Orthorhombic HfNb2TiO8 from first principles

The starting structure is that of TiO2 (P4_2/mnm), with 1/2 of the Ti replaced by Nb and 1/4 of the Ti replaced by Hf in one ordered arrangement.

How was it computed?
We optimised the atoms and lattice with plane-wave PBEsol in VASP, keeping the symmetry. We then ran LAK (VASP) on the result. For comparison we relaxed it with the machine-learned potential MACE-MPA-0.

Computing times, on virtual CPUs of a shared server
Method | k-points | One run
PBEsol (VASP) | 7×7×5 | not given
LDA (Quantum ESPRESSO) | 7×7×5 | 4 min on 8 CPUs
LAK (VASP) | 7×7×5 | not given
MACE-MPA-0 | n/a | under 1 s on 1 CPU
One run is the wall time to compute the 12-atom cell from scratch, at fixed geometry with those k-points, plus any analysis of its bands, orbitals and charges, which differs between methods.

The density of states is a broadened average over interpolated bands, and can be 20% or more from the value at the Fermi level itself. The orbitals' densities at the program's own Fermi level add up to more than the PBEsol density of states. Two such values in three are over 10% too low, and some by half. PBEsol often misses the gap of magnetic compounds like this one. The spins were started parallel, and another order may lie lower.

Where are the atoms?
The crystal is orthorhombic, Cmm2 (No. 35), with a = 6.731 Å, b = 6.737 Å, c = 6.126 Å. Its sites are O 4d (0.300, 0, 0.243), 4e (0, 0.198, 0.002), 4d (0.298, 0, 0.757), 4e (0, 0.193, 0.501); Ti 2a (0, 0, 0.752); Nb 2b (0, 1/2, 0.994), 2a (0, 0, 0.248); Hf 2b (0, 1/2, 0.502).

What does the calculation predict?
Property | Method and value
Formation energy (eV/atom) | PBEsol gives −2.987, MACE-MPA-0 gives −2.991
Spin moment per atom (μB) | PBEsol gives 0.13, LAK gives 0.17
Volume per atom (Å³) | PBEsol gives 11.57, MACE-MPA-0 gives 12.06
Bulk modulus (GPa) | MACE-MPA-0 gives 195
Density of states within 0.4 eV of E_F (states/eV per atom) | PBEsol gives 0.47, LAK gives 0.35

It has no band gap in PBEsol, and the states at the Fermi level are mainly Nb d and Ti d. Local-orbital PBE in the program CP2K has no result, as it didn't converge within the allowed steps.

What is known of its stability?
At 0 K, MACE-MPA-0 finds it unstable, with imaginary vibration in a supercell of 48 atoms (down to 31i cm⁻¹).